Co3AlB6O15 (R3)

The starting structure is that of Al4B6O15 (R3), with the Al on one of its sites replaced by Co.

VASP relaxed the atoms and the lattice in PBE+U, with PBE PAW potentials (B, O, Al, Co), a 520 eV cutoff, Gaussian smearing of 0.05 eV, U = 3.32 eV on Co d and 4×4×4 k-points along the computed cell's own vectors. r2SCAN was run once at that geometry, with no U, from the same starting spins. The spins are collinear and spin–orbit coupling is left out, so no moment has an orbital part. An atom's moment is the part within a sphere round it, so the atoms' moments needn't add up to the cell's.

Computing times, on virtual CPUs of a shared Intel Xeon server
Method | k-points | Work | Runs | Total CPU time
PBE+U (VASP) | 4×4×4 | 1 cell of 25 atoms, relaxed | 20 | 27 h
r2SCAN (VASP) | 4×4×4 | 1 cell of 25 atoms, fixed geometry | 1 | 36 min
A total includes any relaxation, mostly from another method's geometry, and further runs for band edges, spin states, other properties or references, whose cells and meshes can differ.

The PBE+U formation energy is against the pure elements, each relaxed by the same method but with no U on Co. It includes the fitted corrections of Wang et al. (2021) that the Materials Project uses: −0.687 eV for each O and −1.638 eV for each Co. In a test on known compounds, such values lay typically 0.05 eV per atom from measured enthalpies, and over 0.18 in one case of ten. It doesn't show whether the crystal is stable against other compounds.

Net spin moment of the 25-atom cell: PBE+U gives 0.00 μB, r2SCAN gives 0.01 μB
Formation energy: PBE+U gives −2.409 eV/atom
Volume: PBE+U gives 10.02 Å³ per atom

In PBE+U the state given has no atom with a moment of 0.1 μB or more, and a gap at the computed k-points. Its spins started with sizes of 0.6 μB on Co. The crystal was first relaxed from a start with parallel spins, and one other pattern of signs was then tried at that geometry. That ended with much the same moments as the first. An order that wasn't tried may lie lower. The same was done from high starting moments on Co, which ended 35 meV per atom higher, with up to 3.1 μB on Co. The relaxation kept the symmetry of the atoms and their starting spins. Any distortions of under 0.02 Å were then averaged out.

The crystal is trigonal, R3 (No. 146, hexagonal axes), with a = 11.506 Å, c = 6.557 Å. These and the sites are of the conventional cell, and the computed one has 25 atoms.

Element | Site | Position | Spin moment in PBE+U (μB) | Spin moment in r2SCAN (μB)
B | 9b | 0.4810, 0.1906, 0.0166 | 0.00 | 0.00
B | 9b | 0.1353, 0.1994, 0.3376 | 0.00 | 0.00
O | 9b | 0.3738, 0.1986, 0.1004 | 0.00 | 0.00
O | 9b | 0.0294, 0.1666, 0.4726 | 0.00 | 0.00
O | 9b | 0.5694, 0.1809, 0.1497 | 0.00 | 0.00
O | 9b | 0.1153, 0.1549, 0.1407 | 0.00 | 0.00
O | 9b | 0.0526, 0.6503, 0.0718 | 0.00 | 0.00
Al | 3a | 0, 0, 0.9955 | 0.00 | 0.00
Co | 9b | 0.6439, 0.0754, 0.2727 | 0.00 | 0.00